Relaxed structures: Ti5TaCo6

The outermost plane of Co on both faces of a (010) film of Ti5TaCo6 was replaced by Ni, Ir or Pt. The film has 24 atoms in its cell. They relaxed, at the in-plane lattice that an earlier step gave it.

A (010) film of Ti5TaCo6, about 12 Å thick ({110} on the underlying cubic axes), spin-polarized, relaxed in PBEsol:
24
Lattice="5.9185 0 0 0 4.1819 0 0 0 23.4841" pbc="T T F"
Ti 0 0 6.446
Ti 2.959 0 6.437
Co 1.459 2.091 6.734
Co 4.459 2.091 6.734
Co 1.464 0 8.547
Co 4.455 0 8.547
Ti 0 2.091 8.588
Ta 2.959 2.091 8.616
Ti 0 0 10.691
Ti 2.959 0 10.726
Co 1.459 2.091 10.71
Co 4.459 2.091 10.71
Co 1.459 0 12.774
Co 4.459 0 12.774
Ti 0 2.091 12.793
Ti 2.959 2.091 12.758
Ti 0 0 14.896
Ta 2.959 0 14.868
Co 1.464 2.091 14.937
Co 4.455 2.091 14.937
Co 1.459 0 16.75
Co 4.459 0 16.75
Ti 0 2.091 17.038
Ti 2.959 2.091 17.047

A (010) film of Ti5TaCo6, about 12 Å thick ({110} on the underlying cubic axes), with Ni for the outermost Co, spin-polarized, relaxed in PBEsol:
24
Lattice="5.9185 0 0 0 4.1819 0 0 0 23.6171" pbc="T T F"
Ti 0 0 6.453
Ti 2.959 0 6.47
Ni 1.462 2.091 6.714
Ni 4.457 2.091 6.714
Co 1.472 0 8.36
Co 4.447 0 8.36
Ti 0 2.091 8.694
Ta 2.959 2.091 8.73
Ti 0 0 10.718
Ti 2.959 0 10.766
Co 1.454 2.091 10.85
Co 4.464 2.091 10.85
Co 1.454 0 12.767
Co 4.464 0 12.767
Ti 0 2.091 12.899
Ti 2.959 2.091 12.851
Ti 0 0 14.923
Ta 2.959 0 14.887
Co 1.472 2.091 15.257
Co 4.447 2.091 15.257
Ni 1.462 0 16.903
Ni 4.457 0 16.903
Ti 2.959 2.091 17.148
Ti 0 2.091 17.164

A (010) film of Ti5TaCo6, about 12 Å thick ({110} on the underlying cubic axes), with Ir for the outermost Co, spin-polarized, relaxed in PBEsol:
24
Lattice="5.9185 0 0 0 4.1819 0 0 0 23.6171" pbc="T T F"
Ti 0 0 6.313
Ti 2.959 0 6.303
Ir 1.471 2.091 6.608
Ir 4.448 2.091 6.608
Co 1.468 0 8.585
Co 4.451 0 8.585
Ti 0 2.091 8.68
Ta 2.959 2.091 8.715
Ti 0 0 10.744
Ti 2.959 0 10.789
Co 1.449 2.091 10.783
Co 4.469 2.091 10.783
Co 1.449 0 12.834
Co 4.469 0 12.834
Ti 2.959 2.091 12.828
Ti 0 2.091 12.873
Ti 0 0 14.937
Ta 2.959 0 14.902
Co 1.468 2.091 15.032
Co 4.451 2.091 15.032
Ir 1.471 0 17.009
Ir 4.448 0 17.009
Ti 0 2.091 17.304
Ti 2.959 2.091 17.314

A (010) film of Ti5TaCo6, about 12 Å thick ({110} on the underlying cubic axes), with Pt for the outermost Co, spin-polarized, relaxed in PBEsol (doubtful):
24
Lattice="5.9185 0 0 0 4.1819 0 0 0 23.6171" pbc="T T F"
Ti 0 0 6.245
Ti 2.959 0 6.25
Pt 1.471 2.091 6.522
Pt 4.447 2.091 6.522
Co 1.489 0 8.356
Co 4.429 0 8.356
Ti 0 2.091 8.709
Ta 2.959 2.091 8.752
Ti 0 0 10.702
Ti 2.959 0 10.755
Co 1.45 2.091 10.851
Co 4.468 2.091 10.851
Co 1.45 0 12.766
Co 4.468 0 12.766
Ti 0 2.091 12.915
Ti 2.959 2.091 12.863
Ti 0 0 14.908
Ta 2.959 0 14.865
Co 1.489 2.091 15.261
Co 4.429 2.091 15.261
Pt 1.471 0 17.095
Pt 4.447 0 17.095
Ti 0 2.091 17.372
Ti 2.959 2.091 17.367
